Relaxed structures: USb2

In USb2, one Sb atom in 16 (5-fold site) was replaced by Ge, Cd or Pb. All runs used one cell of 24 atoms, in which the atoms and the lattice relaxed.

USb2 (P4/nmm), spin-polarized, relaxed in r2SCAN (our DFT code):
{"group": "P4/nmm", "origin": 2, "cell": {"a": 4.338, "c": 8.915}, "sites": [["Sb", "2a", 0.25, 0.75, 0], ["Sb", "2c", 0.25, 0.25, 0.6407], ["U", "2c", 0.25, 0.25, 0.2781]]}

USb2 (P4/nmm), spin-polarized, relaxed in MS0 (VASP):
{"group": "P4/nmm", "origin": 2, "cell": {"a": 4.247, "c": 8.49}, "sites": [["Sb", "2a", 0.25, 0.75, 0], ["Sb", "2c", 0.25, 0.25, 0.3555], ["U", "2c", 0.25, 0.25, 0.719]]}

Ge substituting for Sb (5-fold site) in USb2 (P4/nmm), 1 in 16, spin-polarized, relaxed in PBEsol (our DFT code):
24
Lattice="-4.2406 4.2406 0 -4.2406 -4.2406 0 4.2406 0 16.8883" pbc="T T T"
Sb -2.12 -2.128 0.035
Sb -4.249 0 0.035
Sb 0.008 0 0.035
Sb -2.12 2.128 0.035
U -2.12 0 2.404
U -6.361 0 2.516
Sb -4.241 -2.12 2.992
Sb -4.241 2.12 2.992
Sb -2.12 0 5.448
Ge -6.361 0 5.49
U -4.241 -2.12 6.007
U -4.241 2.12 6.007
Sb -2.12 -2.129 8.396
Sb -4.249 0 8.396
Sb 0.009 0 8.396
Sb -2.12 2.129 8.396
U -2.12 0 10.802
U 2.12 0 10.809
Sb 0 -2.12 11.429
Sb 0 2.12 11.429
Sb -2.12 0 13.889
Sb 2.12 0 13.9
U 0 -2.12 14.522
U 0 2.12 14.522

Ge substituting for Sb (5-fold site) in USb2 (P4/nmm), 1 in 16, spin-polarized, relaxed in LDA (our DFT code):
24
Lattice="-4.2091 4.2091 0 -4.2091 -4.2091 0 4.2091 0 16.7681" pbc="T T T"
Sb -2.105 -2.113 0.035
Sb -4.218 0 0.035
Sb 0.008 0 0.035
Sb -2.105 2.113 0.035
U -2.105 0 2.384
U -6.314 0 2.494
Sb -4.209 -2.105 2.978
Sb -4.209 2.105 2.978
Ge -6.314 0 5.438
Sb -2.105 0 5.404
U -4.209 -2.105 5.969
U -4.209 2.105 5.969
Sb -2.105 -2.113 8.338
Sb -4.217 0 8.338
Sb 0.008 0 8.338
Sb -2.105 2.113 8.338
U -2.105 0 10.72
U 2.105 0 10.728
Sb 0 -2.105 11.353
Sb 0 2.105 11.353
Sb -2.105 0 13.783
Sb 2.105 0 13.795
U 0 -2.105 14.422
U 0 2.105 14.422

Ge substituting for Sb (5-fold site) in USb2 (P4/nmm), 1 in 16, spin-polarized, relaxed in r2SCAN (our DFT code):
24
Lattice="-4.3349 4.3349 0 -4.3349 -4.3349 0 4.3349 0 17.587" pbc="T T T"
Sb -2.167 -2.171 0.063
Sb -4.338 0 0.063
Sb 0.003 0 0.063
Sb -2.167 2.171 0.063
U -2.167 0 2.495
U -6.502 0 2.587
Sb -4.335 -2.167 3.153
Sb -4.335 2.167 3.153
Sb -2.167 0 5.601
Ge -6.502 0 5.749
U -4.335 -2.167 6.243
U -4.335 2.167 6.243
Sb -2.167 -2.177 8.725
Sb -4.344 0 8.725
Sb 0.009 0 8.725
Sb -2.167 2.177 8.725
U -2.167 0 11.216
U 2.167 0 11.209
Sb 0 -2.167 11.927
Sb 0 2.167 11.927
Sb -2.167 0 14.444
Sb 2.167 0 14.446
U 0 -2.167 15.162
U 0 2.167 15.162
